Crystal record: Lu5Fe15C4 (P4/mmm)

The starting structure is that of Lu5Rh15B4 (P4/mmm), with Rh replaced by Fe, and B replaced by C.

Method
VASP relaxed the atoms and the lattice in PBE, with PBE PAW potentials (C, Fe_pv, Lu_3), a 520 eV cutoff, Gaussian smearing of 0.1 eV and 7×7×2 k-points along the computed cell's own vectors. The spins are collinear and spin–orbit coupling is left out, so no moment has an orbital part. An atom's moment is the part within a sphere round it, so the atoms' moments needn't add up to the cell's. In a test, such moments on V to Ni lay typically 0.2 to 0.4 μB from measured ordered moments.

Computing times, on virtual CPUs of a shared server
Method | k-points | Work | Runs | Total CPU time
PBE (VASP) | 7×7×2 | 1 cell of 24 atoms, relaxed | 5 | 18 h
A total includes any relaxation, mostly from another method's geometry, and further runs for band edges, spin states, other properties or references, whose cells and meshes can differ.

The PBE formation energy is against the pure elements, each relaxed by the same method, and has no fitted corrections. In a test on known compounds, such values lay typically 0.05 eV per atom from measured enthalpies, and over 0.18 in one case of ten. It doesn't show whether the crystal is stable against other compounds.

Results
Property | Method and value
Net spin moment of the 24-atom cell | PBE gives 18.74 μB
Formation energy | PBE gives −0.056 eV/atom
Volume | PBE gives 12.25 Å³ per atom

In PBE the state given has parallel spins, and no gap or one of under 0.1 eV. Its spins started with sizes of 3 μB on Fe. The crystal was relaxed from a start with parallel spins. No other order was tried, so the true one is left open. The relaxation kept the symmetry of the atoms and their starting spins. Any distortions of under 0.02 Å were then averaged out.

Structure
The crystal is tetragonal (P4/mmm). Its 24-atom cell in fractional coordinates:
a, b, c = 3.934, 3.934, 19.001 Å; α, β, γ = 90°, 90°, 90°
C 0.5 0.5 0.1905
C 0.5 0.5 0.3975
C 0.5 0.5 0.6025
C 0.5 0.5 0.8095
Fe 0.5 0.5 0.9167
Fe 0.5 0.5 0.0833
Fe 0.5 0.5 0.2956
Fe 0.5 0.5 0.5
Fe 0.5 0.5 0.7044
Fe 0.5 0 0
Fe 0.5 0 0.1992
Fe 0.5 0 0.399
Fe 0.5 0 0.601
Fe 0.5 0 0.8008
Fe 0 0.5 0
Fe 0 0.5 0.1992
Fe 0 0.5 0.399
Fe 0 0.5 0.601
Fe 0 0.5 0.8008
Lu 0 0 0.8972
Lu 0 0 0.1028
Lu 0 0 0.2973
Lu 0 0 0.5
Lu 0 0 0.7027

Spin moments in μB, in the same order of atoms:
PBE: −0.08 −0.09 −0.09 −0.08 2.05 2.05 1.35 1.15 1.35 2.37 0.84 1.20 1.20 0.84 2.37 0.84 1.20 1.20 0.84 −0.30 −0.30 −0.26 −0.28 −0.26